Relaxed structures: NbSi2

In NbSi2, one Nb atom in 9 was replaced by Zr, Mo or Ta. All runs used one cell of 27 atoms, in which the atoms and the lattice relaxed.

Mo substituting for Nb in NbSi2 (P3112), 1 in 9, relaxed in r2SCAN (VASP):
27
Lattice="4.7787 -0.0079 6.5635 -2.3962 4.1345 6.5635 -2.3832 -4.1279 6.5641" pbc="T T T"
Nb -1.193 -2.066 4.377
Si 1.145 -0.641 4.382
Si -1.125 0.672 4.369
Si 0.009 1.316 6.549
Si -2.385 -2.819 6.565
Si -0.006 -1.306 6.563
Nb 2.39 -0.017 6.58
Si -2.385 2.824 6.565
Nb 1.209 -2.062 8.736
Si -1.256 -3.459 8.77
Si -1.136 -0.667 8.766
Si 3.651 -0.664 8.756
Si 1.127 0.657 8.752
Nb -1.193 2.065 8.766
Si 1.24 -3.469 10.94
Mo -1.191 -2.065 10.94
Si -3.626 -0.659 10.94
Si 1.127 -0.672 10.933
Si -1.145 0.637 10.947
Nb 1.192 2.065 10.938
Si -0.017 -1.312 13.109
Nb -2.394 0.022 13.139
Nb 2.393 -0.008 13.113
Si 0.004 1.303 13.123
Nb 1.179 -2.074 15.304
Si -1.135 -0.654 15.315
Si 1.14 0.645 15.313

Mo substituting for Nb in NbSi2 (P3112), 1 in 9, relaxed in PBEsol (VASP):
27
Lattice="4.7548 -0.0065 6.5564 -2.383 4.1145 6.5564 -2.3724 -4.1092 6.5569" pbc="T T T"
Nb -1.187 -2.057 4.373
Si 1.146 -0.644 4.377
Si -1.128 0.672 4.365
Si 0.008 1.318 6.542
Si -2.375 -2.797 6.557
Si -0.004 -1.309 6.556
Nb 2.378 -0.015 6.571
Si -2.373 2.801 6.558
Nb 1.201 -2.053 8.728
Si 3.623 -0.663 8.746
Si 1.131 0.658 8.743
Si -1.242 -3.44 8.76
Si -1.138 -0.667 8.756
Nb -1.187 2.055 8.756
Si 1.226 -3.448 10.928
Mo -1.185 -2.056 10.928
Si -3.602 -0.661 10.928
Si 1.13 -0.671 10.921
Si -1.146 0.64 10.934
Nb 1.187 2.055 10.926
Si -0.014 -1.314 13.095
Nb -2.382 0.019 13.124
Nb 2.381 -0.007 13.099
Si 0.003 1.307 13.109
Nb 1.174 -2.063 15.288
Si -1.138 -0.655 15.299
Si 1.142 0.648 15.297
